Relaxed structures: Au3AgZn4

One point defect at a time was put into Au3AgZn4: Zn vacancy (14-fold site); Au vacancy (14-fold site). The perfect cell has 32 atoms. Its lattice was held, and the atoms relaxed.

A neutral Zn vacancy (14-fold site) in Au3AgZn4 (R-3m), 32-atom cell, relaxed in r2SCAN:
{"group": "R3m", "cell": {"a": 8.898, "c": 21.821}, "sites": [["Ag", "3a", 0, 0, 0.0043], ["Ag", "9b", 0.1674, 0.3349, 0.3331], ["Au", "3a", 0, 0, 0.2515], ["Au", "3a", 0, 0, 0.4983], ["Au", "3a", 0, 0, 0.7453], ["Au", "9b", 0.1669, 0.3337, 0.5881], ["Au", "9b", 0.1672, 0.3343, 0.0797], ["Au", "9b", 0.1702, 0.3405, 0.8329], ["Zn", "3a", 0, 0, 0.3751], ["Zn", "3a", 0, 0, 0.6215], ["Zn", "3a", 0, 0, 0.8732], ["Zn", "9b", 0.0005, 0.5002, 0.6228], ["Zn", "9b", 0.0022, 0.5011, 0.8716], ["Zn", "9b", 0.1681, 0.3362, 0.4613], ["Zn", "9b", 0.1682, 0.3364, 0.7118]]}

A neutral Zn vacancy (14-fold site) in Au3AgZn4 (R-3m), 32-atom cell, relaxed in PBEsol:
{"group": "R3m", "cell": {"a": 8.839, "c": 21.661}, "sites": [["Ag", "3a", 0, 0, 0.004], ["Ag", "9b", 0.1672, 0.3343, 0.3333], ["Au", "3a", 0, 0, 0.2505], ["Au", "3a", 0, 0, 0.4983], ["Au", "3a", 0, 0, 0.746], ["Au", "9b", 0.0005, 0.5002, 0.7474], ["Au", "9b", 0.167, 0.3339, 0.5871], ["Au", "9b", 0.1711, 0.3421, 0.8327], ["Zn", "3a", 0, 0, 0.3749], ["Zn", "3a", 0, 0, 0.6222], ["Zn", "3a", 0, 0, 0.8732], ["Zn", "9b", 0.0005, 0.5002, 0.6234], ["Zn", "9b", 0.0013, 0.5006, 0.8725], ["Zn", "9b", 0.1681, 0.3361, 0.711], ["Zn", "9b", 0.1682, 0.3363, 0.4607]]}

A neutral Au vacancy (14-fold site) in Au3AgZn4 (R-3m), 32-atom cell, relaxed in r2SCAN:
{"group": "R3m", "cell": {"a": 8.898, "c": 21.821}, "sites": [["Ag", "3a", 0, 0, 0.9999], ["Ag", "9b", 0.1704, 0.3407, 0.333], ["Au", "3a", 0, 0, 0.4913], ["Au", "3a", 0, 0, 0.7448], ["Au", "9b", 0.1699, 0.3399, 0.5903], ["Au", "9b", 0.1708, 0.3416, 0.0783], ["Au", "9b", 0.1718, 0.3435, 0.837], ["Zn", "3a", 0, 0, 0.1288], ["Zn", "3a", 0, 0, 0.3625], ["Zn", "3a", 0, 0, 0.6165], ["Zn", "3a", 0, 0, 0.8715], ["Zn", "9b", 0.168, 0.3361, 0.7138], ["Zn", "9b", 0.1685, 0.337, 0.2067], ["Zn", "9b", 0.1703, 0.3406, 0.462], ["Zn", "9b", 0.1771, 0.3541, 0.956]]}

A neutral Au vacancy (14-fold site) in Au3AgZn4 (R-3m), 32-atom cell, relaxed in PBEsol:
{"group": "R3m", "cell": {"a": 8.839, "c": 21.661}, "sites": [["Ag", "3a", 0, 0, 0.9992], ["Ag", "9b", 0.1702, 0.3404, 0.3335], ["Au", "3a", 0, 0, 0.493], ["Au", "3a", 0, 0, 0.7452], ["Au", "9b", 0.1696, 0.3393, 0.5891], ["Au", "9b", 0.1704, 0.3407, 0.0793], ["Au", "9b", 0.1706, 0.3413, 0.8361], ["Zn", "3a", 0, 0, 0.1283], ["Zn", "3a", 0, 0, 0.3636], ["Zn", "3a", 0, 0, 0.6179], ["Zn", "3a", 0, 0, 0.8718], ["Zn", "9b", 0.1668, 0.3337, 0.2077], ["Zn", "9b", 0.1684, 0.3368, 0.7126], ["Zn", "9b", 0.1695, 0.3391, 0.4615], ["Zn", "9b", 0.1772, 0.3544, 0.956]]}
